Computed properties of GdBiO3 (Cm)

The starting structure is a calculated one from the Alexandria database (agm002171447).

Method
Structure relaxed by PBEsol in our DFT code. Relaxed separately: the machine-learned potential MACE-MPA-0.

Computing times, on virtual CPUs of a shared AMD EPYC server
Method | k-points | One run
PBEsol (our DFT code) | 5×5×6 | 2.6 min on 1 CPU
r2SCAN (our DFT code) | 5×5×6 | 2.2 min on 1 CPU
HSE06 (our DFT code) | 2×2×3 | 1.7 min on 1 CPU
M06-2X (VASP) | 3×3×4 | not given
MACE-MPA-0 | n/a | under 1 s on 1 CPU
One run is the wall time to compute the 10-atom cell from scratch, at fixed geometry with those k-points, plus any analysis of its bands, orbitals and charges, which differs between methods. Semilocal runs correct the energies, forces and stresses of HSE06 (our DFT code) for a coarse k-mesh, and a single run's time leaves them out.

PBEsol often misses the gap of magnetic compounds like this one. PBEsol: Without U the 4f levels lie too near the Fermi level. Bulk GdBiO3 was computed with parallel spins. At its relaxed geometry under PBEsol, the lower of two antiparallel starts ends within 15 meV per magnetic atom, so the true order is left open.

Properties
Property | Method and value
Formation energy (eV/atom) | PBEsol gives −2.340, MACE-MPA-0 gives −2.472
Bulk modulus (GPa) | PBEsol gives 60, MACE-MPA-0 gives 62
Shear modulus (GPa) | PBEsol gives 24, MACE-MPA-0 gives 27

Stability
At 0 K, PBEsol finds no imaginary vibration at the zone centre, though MACE-MPA-0 finds it unstable, with imaginary vibration in a supercell of 80 atoms (down to 45i cm⁻¹).

Structure
The crystal is monoclinic (Cm). Its primitive cell in POSCAR format:
GdBiO3
1.0
4.4232 4.315 0.0142
4.4232 -4.315 0.0142
0.0027 0 -4.4253
O Gd Bi
6 2 2
Direct
0.1068 0.1068 0.0097
0.4917 0.4917 0.1443
0.2219 0.8453 0.5023
0.8453 0.2219 0.5023
0.5774 0.9374 0.0549
0.9374 0.5774 0.0549
0.2433 0.7548 0.9958
0.7548 0.2433 0.9958
0.1889 0.1889 0.4775
0.7105 0.7105 0.3621

Gd has 6 O at 2.22 to 2.39 Å.